Relaxed structures: CrSe2

In CrSe2, every Cr atom was replaced by Ti, V or Nb. Each began in the structure of CrSe2, and the atoms and the lattice relaxed within its symmetry.

NbSe2 (P-3m1), held on the lattice of CrSe2, relaxed in rVV10:
{"group": "P-3m1", "cell": {"a": 3.555, "c": 5.719}, "sites": [["Nb", "1b", 0, 0, 0.5], ["Se", "2d", "1/3", "2/3", 0.2155]]}
